Crystal record: Sr6MoW3O18 (R3)

This crystal was built from Ba3W2O9 (R-3c) by replacing 25% of the W by Mo in an ordered pattern, then replacing Ba by Sr.

We optimised the atoms and lattice with plane-wave r2SCAN in VASP, keeping the symmetry. We then ran the hybrid HSE06 (VASP) and mBJ (VASP) on the result. For comparison we relaxed it with PBEsol (VASP).

Computing times, on virtual CPUs of a shared AMD EPYC server
Method | k-points | One run
r2SCAN (VASP) | 3×3×3 | not given
r2SCAN (GPAW) | 3×3×3 | 25 min on 8 CPUs
PBEsol (VASP) | 3×3×3 | not given
MS0 (VASP) | 3×3×3 | not given
mBJ (VASP) | 3×3×3 | not given
HSE06 (VASP) | 2×2×2 | not given
HSE06+BSE (VASP) | 3×3×3 | not given
One run is the wall time to compute the 28-atom cell from scratch, at fixed geometry with those k-points, plus any analysis of its bands, orbitals and charges, which differs between methods. The time of a method with +BSE in its name includes its semilocal bands and screening, but not the run whose gap it borrows.

Spin-orbit coupling is left out of the properties listed below, though the crystal holds W.

Trigonal, R3 (No. 146, hexagonal axes), with a = 9.855 Å, c = 13.538 Å
O 9b (0.1335, 0.1636, 0.2492), 9b (0.5337, 0.1699, 0.0835), 9b (0.1818, 0.0345, 0.0874), 9b (0.4840, 0.2981, 0.2472), 9b (0.1809, 0.0300, 0.4123), 9b (0.1504, 0.1814, 0.5868)
Sr 9b (0.0016, 0.3273, 0.2494), 9b (0.6642, 0.0034, 0.0858)
Mo 3a (0, 0, 0.1396)
W 3a (0, 0, 0.8579), 3a (0, 0, 0.3551), 3a (0, 0, 0.6426)

Mo has 6 O at 1.79 to 2.10 Å; W has 6 O at 1.82 to 2.08 Å.

Property | r2SCAN | HSE06 | PBEsol | mBJ
Band gap (eV) | 3.47 | 4.60 | 3.13 | 3.93
Formation energy (eV/atom) | −2.863 | n/a | −2.700 | n/a
Volume per atom (Å³) | 13.55 | n/a | 13.32 | n/a

In r2SCAN the gap is nearly direct; the valence edge is mainly O p; the conduction edge is mainly Mo d and O p. The machine-learned potential MACE-MPA-0 has no result, as it relaxes the crystal to another structure. Excitons were added by the Bethe-Salpeter equation (HSE06+BSE, in VASP), on r2SCAN bands moved rigidly to the gap of HSE06. In tests, such excitons' binding energies lay 10 to 90% above those of published calculations. The ions are held still. In a polar crystal their screening weakens the real binding, at times severalfold if it is well under 1 eV. The equation's k-mesh and limited bands can put its refractive index 5% off, or 10% near the absorption edge. HSE06's gap is often 1 to 3 eV too narrow in a wide-gap crystal, and about 1 eV in a thin film, which puts the excitons too low by as much, and an index up to 15% too high. In HSE06+BSE, the lowest direct exciton's binding energy is 1.80 eV, the lowest bright exciton's energy is 3.87 eV and the mean refractive index at 589 nm is 2.07. The binding energy counts from the smallest direct gap, and that exciton is dark or weak.